Orthorhombic In6PAs3Sb2 from first principles

The starting structure is that of InAs (F-43m), with 1/3 of the As replaced by Sb and 1/6 of the As replaced by P in one ordered arrangement.

VASP relaxed the cell in LDA, with PBE PAW potentials (P, As, In_d, Sb), a 450 eV cutoff, Gaussian smearing of 0.02 eV. That geometry also served for the hybrid HSE06 (VASP) and r2SCAN (VASP). A copy was also relaxed with the machine-learned potential PET-MAD-S 1.6+D3(BJ).

Computing times, on virtual CPUs of a shared server
Method | k-points | One run
LDA (VASP) | 5×5×1 | 2.8 min on 1 CPU
r2SCAN (VASP) | 5×5×1 | 19 min on 1 CPU
HSE06 (VASP) | 3×3×1 | 5.7 min on 2 CPUs
PET-MAD-S 1.6+D3(BJ) | n/a | under 1 s on 1 CPU
One run is the wall time to compute the 12-atom cell from scratch, at fixed geometry with those k-points, plus any analysis of its bands, orbitals and charges, which differs between methods.

The formation energy's elemental references include orthorhombic P.

The crystal is orthorhombic (Pmm2). Its primitive cell in POSCAR format:
In6PAs3Sb2
1.0
0 -4.3578 0
-4.3603 0 0
0 0 -18.3382
P As In Sb
1 3 6 2
Direct
0.5 0.5 0.1626
0 0 0.0079
0.5 0.5 0.8474
0 0 0.3173
0 0.5 0.928
0.5 0 0.7672
0 0.5 0.5824
0.5 0 0.3975
0 0.5 0.2371
0.5 0 0.088
0 0 0.6744
0.5 0.5 0.4901

At 0 K, LDA finds no imaginary vibration at the zone centre.

Property | Method and value
Band gap (eV) | LDA gives 0.00, HSE06 gives 0.51, r2SCAN gives 0.14
Formation energy (eV/atom) | LDA gives −0.138, PET-MAD-S 1.6+D3(BJ) gives −0.294
Volume per atom (Å³) | LDA gives 29.04, PET-MAD-S 1.6+D3(BJ) gives 29.52
Bulk modulus (GPa) | LDA gives 56, PET-MAD-S 1.6+D3(BJ) gives 55
Highest TO phonon at Γ (cm⁻¹) | LDA gives 293, PET-MAD-S 1.6+D3(BJ) gives 297

It has no band gap in LDA.